Relaxed structures: PaN

One point defect at a time was put into PaN: N vacancy; H interstitial; C interstitial. The perfect cell has 32 atoms. Its lattice was held, and the atoms relaxed.

A neutral N vacancy in PaN (Fm-3m), 32-atom cell, relaxed in r2SCAN:
{"group": "Im-3m", "cell": {"a": 9.893}, "sites": [["N", "6b", 0, 0, 0.5], ["N", "24h", 0, 0.2502, 0.2502], ["Pa", "8c", 0.25, 0.25, 0.25], ["Pa", "12d", 0, 0.25, 0.5], ["Pa", "12e", 0, 0, 0.251]]}

A neutral N vacancy in PaN (Fm-3m), 32-atom cell, relaxed in PBEsol:
{"group": "Im-3m", "cell": {"a": 9.811}, "sites": [["N", "6b", 0, 0, 0.5], ["N", "24h", 0, 0.2498, 0.2498], ["Pa", "8c", 0.25, 0.25, 0.25], ["Pa", "12d", 0, 0.25, 0.5], ["Pa", "12e", 0, 0, 0.2506]]}

A neutral H interstitial in PaN (Fm-3m), 32-atom cell, relaxed in r2SCAN:
{"group": "I-43m", "cell": {"a": 9.893}, "sites": [["H", "2a", 0, 0, 0], ["N", "8c", 0.1309, 0.1309, 0.1309], ["N", "24g", 0.1246, 0.1246, 0.6267], ["Pa", "8c", 0.1258, 0.1258, 0.8742], ["Pa", "24g", 0.1241, 0.3749, 0.6251]]}

A neutral H interstitial in PaN (Fm-3m), 32-atom cell, relaxed in PBEsol:
{"group": "I-43m", "cell": {"a": 9.811}, "sites": [["H", "2a", 0, 0, 0], ["N", "8c", 0.1299, 0.1299, 0.1299], ["N", "24g", 0.1246, 0.1246, 0.6261], ["Pa", "8c", 0.1258, 0.1258, 0.8742], ["Pa", "24g", 0.1242, 0.3749, 0.6251]]}

A neutral C interstitial in PaN (Fm-3m), 32-atom cell, relaxed in r2SCAN:
{"group": "I4mm", "cell": {"a": 9.893, "c": 9.893}, "sites": [["C", "2a", 0, 0, 0.1858], ["N", "2a", 0, 0, 0.3174], ["N", "2a", 0, 0, 0.7494], ["N", "4b", 0, 0.5, 0.2502], ["N", "8c", 0.2476, 0.2476, 0.2498], ["N", "8d", 0, 0.2508, 0.4998], ["N", "8d", 0, 0.2517, 0], ["Pa", "2a", 0, 0, 0.5246], ["Pa", "2a", 0, 0, 0.9753], ["Pa", "4b", 0, 0.5, 0.4999], ["Pa", "8c", 0.2499, 0.2499, 0], ["Pa", "8d", 0, 0.2494, 0.2497], ["Pa", "8d", 0, 0.2551, 0.7499]]}

A neutral C interstitial in PaN (Fm-3m), 32-atom cell, relaxed in PBEsol:
{"group": "I4mm", "cell": {"a": 9.811, "c": 9.811}, "sites": [["C", "2a", 0, 0, 0.1849], ["N", "2a", 0, 0, 0.3172], ["N", "2a", 0, 0, 0.749], ["N", "4b", 0, 0.5, 0.2503], ["N", "8c", 0.2487, 0.2487, 0.2498], ["N", "8d", 0, 0.2512, 0.5005], ["N", "8d", 0, 0.2518, 0.9996], ["Pa", "2a", 0, 0, 0.5247], ["Pa", "2a", 0, 0, 0.9743], ["Pa", "4b", 0, 0.5, 0.0001], ["Pa", "8c", 0.2499, 0.2499, 0.0001], ["Pa", "8d", 0, 0.2486, 0.2499], ["Pa", "8d", 0, 0.2551, 0.7499]]}
